Monoclinic Sb4Se2STe3 from first principles

Sb4Se2STe3 was modelled from Sb4Se3Te3 (C2/m; itself made from Bi2Te3 by substitution) by replacing 33.3% of the Se by S in an ordered pattern.

The geometry is from PBEsol (VASP, 370 eV cutoff) under symmetry constraints. Values from the machine-learned potential SevenNet-l3i5 follow a separate relaxation.

Computing times, on virtual CPUs of a shared server
Method | k-points | One run
PBEsol (VASP) | 7×4×3 | 4.5 min on 1 CPU
r2SCAN (VASP) | 7×4×3 | 8.6 min on 2 CPUs
HSE06 (VASP) | 4×2×2 | 11 min on 2 CPUs
SevenNet-l3i5 | n/a | under 1 s on 1 CPU
One run is the wall time to compute the 10-atom cell from scratch, at fixed geometry with those k-points, plus any analysis of its bands, orbitals and charges, which differs between methods.

The formation energy's elemental references include the S8 molecule.

data_Sb4Se2STe3
_symmetry_space_group_name_H-M 'C2/m'
_symmetry_Int_Tables_number 12
_cell_length_a 19.372
_cell_length_b 4.124
_cell_length_c 7.141
_cell_angle_alpha 90
_cell_angle_beta 96.95
_cell_angle_gamma 90
loop_
_atom_site_label
_atom_site_fract_x
_atom_site_fract_y
_atom_site_fract_z
S1 0 0 0
Se1 0.3195 0 0.1038
Sb1 0.1003 0 0.7129
Sb2 0.5915 0 0.1766
Te1 0.1819 0 0.3837
Te2 0 0.5 0.5

Method | Formation energy (eV/atom) | Volume per atom (Å³) | Bulk modulus (GPa)
PBEsol | −0.178 | 28.31 | n/a
SevenNet-l3i5 | −0.184 | 31.33 | 13

At 0 K, SevenNet-l3i5 finds a vibration that is very soft or unstable.